Tetragonal Na2CdO2 from first principles

Na2CdO2 was built from Rb2CdO2 (I4/mmm) by replacing Rb by Na.

Method
We optimised the atoms and lattice with plane-wave r2SCAN in VASP, keeping the symmetry. We then ran the hybrid HSE06 (Quantum ESPRESSO) on the result.

Computing times, on virtual CPUs of a shared Intel Xeon server
Method | k-points | One run
r2SCAN (VASP) | 7×7×7 | not given
r2SCAN+rVV10 (VASP) | 7×7×7 | not given
TM (VASP) | 7×7×7 | not given
DD-RSH-CAM (VASP) | 4×4×4 | not given
HSE06 (Quantum ESPRESSO) | 4×4×4 | 18 min on 16 CPUs
One run is the wall time to compute the 5-atom cell from scratch, at fixed geometry with those k-points, plus any analysis of its bands, orbitals and charges, which differs between methods. One run of DD-RSH-CAM (VASP) leaves out the run for its permittivity.

For the thermal conductivity, force constants were fitted to randomly displaced supercells, with k-meshes of their own, for the phonons' Boltzmann equation with three-phonon, four-phonon and isotope scattering. The crystal is perfect, ordered and at its 0 K volume, and conduction and scattering by electrons are left out. With r2SCAN or PBEsol, half of about 90 measured crystals came within a fifth and nine in ten within a factor of 2, not counting the softest and most anharmonic, for which no value is given. Heat that tunnels between modes is added, by Wigner's formula. Where no program gave Born charges under r2SCAN, PBEsol's were used, which in eleven tests changed a value by up to 4%. A learned potential lacks long-range dipole forces, and is typically 10 to 25% from DFT.

Structure
The crystal is tetragonal (I4/mmm). Its primitive cell in fractional coordinates:
a, b, c = 3.37, 3.37, 7.115 Å; α, β, γ = 103.7°, 76.3°, 90°
O 0.1477 0.8523 0.7046
O 0.8523 0.1477 0.2954
Na 0.3207 0.6793 0.3587
Na 0.6793 0.3207 0.6413
Cd 0 0 0

Properties
Method | Band gap (eV) | Formation energy (eV/atom) | Volume per atom (Å³) | Mean lattice thermal conductivity at 300 K (W/(m K))
r2SCAN | 1.64 | −1.293 | 15.22 | 5.28
HSE06 | 2.55 | n/a | n/a | n/a

In r2SCAN the gap is indirect; the valence edge is mainly O p; the conduction edge is mainly O p and Cd d. The hybrid DD-RSH-CAM in the program VASP disagrees on the band gap, giving 3.96 eV.

Stability
At 0 K, PBEsol in the program VASP finds no imaginary vibration at the zone centre, though the machine-learned potential PET-OMat-S finds almost no stiffness against one strain.